Relaxed structures: TiAl2

Films of TiAl2 with (100) faces were cut to different thicknesses. Each has the bulk's composition, and bare surfaces. The in-plane lattice was held at the bulk's, and all atoms relaxed.

The (100) surface of TiAl2 (Cmmm), 3.9 Å film, relaxed in PBEsol (VASP):
12
Lattice="3.972 0 0 0 12.0533 0 0 0 14.9507" pbc="T T F"
Al 1.986 6.027 6.408
Al 0 0 6.534
Ti 0 3.965 6.507
Ti 0 8.088 6.507
Al 1.986 1.98 6.558
Al 1.986 10.073 6.558
Ti 0 2.062 8.444
Al 1.986 4.046 8.393
Al 0 6.027 8.416
Al 1.986 8.007 8.393
Ti 0 9.991 8.444
Al 1.986 0 8.542

The (100) surface of TiAl2 (Cmmm), 5.9 Å film, relaxed in PBEsol (VASP):
18
Lattice="3.972 0 0 0 12.0533 0 0 0 16.9015" pbc="T T F"
Al 0 0 6.449
Al 1.986 6.027 6.414
Al 1.986 2.058 6.494
Al 1.986 9.995 6.494
Ti 0 4.043 6.6
Ti 0 8.01 6.6
Al 1.986 0 8.451
Ti 0 1.886 8.451
Al 1.986 3.975 8.451
Al 0 6.027 8.451
Al 1.986 8.078 8.451
Ti 0 10.167 8.451
Ti 0 4.043 10.302
Ti 0 8.01 10.302
Al 1.986 2.058 10.407
Al 1.986 9.995 10.407
Al 0 0 10.452
Al 1.986 6.027 10.488

The (100) surface of TiAl2 (Cmmm), 7.8 Å film, relaxed in PBEsol (VASP):
24
Lattice="3.972 0 0 0 12.0533 0 0 0 18.8522" pbc="T T F"
Al 0 0 6.421
Al 1.986 6.027 6.403
Al 1.986 2.056 6.489
Al 1.986 9.997 6.489
Ti 0 4.03 6.598
Ti 0 8.023 6.598
Al 1.986 0 8.39
Al 1.986 3.961 8.439
Al 0 6.027 8.431
Al 1.986 8.092 8.439
Ti 0 1.891 8.468
Ti 0 10.162 8.468
Al 0 0 10.421
Al 1.986 2.066 10.413
Ti 0 4.135 10.384
Ti 0 7.918 10.384
Al 1.986 9.988 10.413
Al 1.986 6.027 10.462
Ti 0 1.996 12.255
Ti 0 10.057 12.255
Al 1.986 0 12.45
Al 1.986 3.971 12.363
Al 0 6.027 12.431
Al 1.986 8.082 12.363
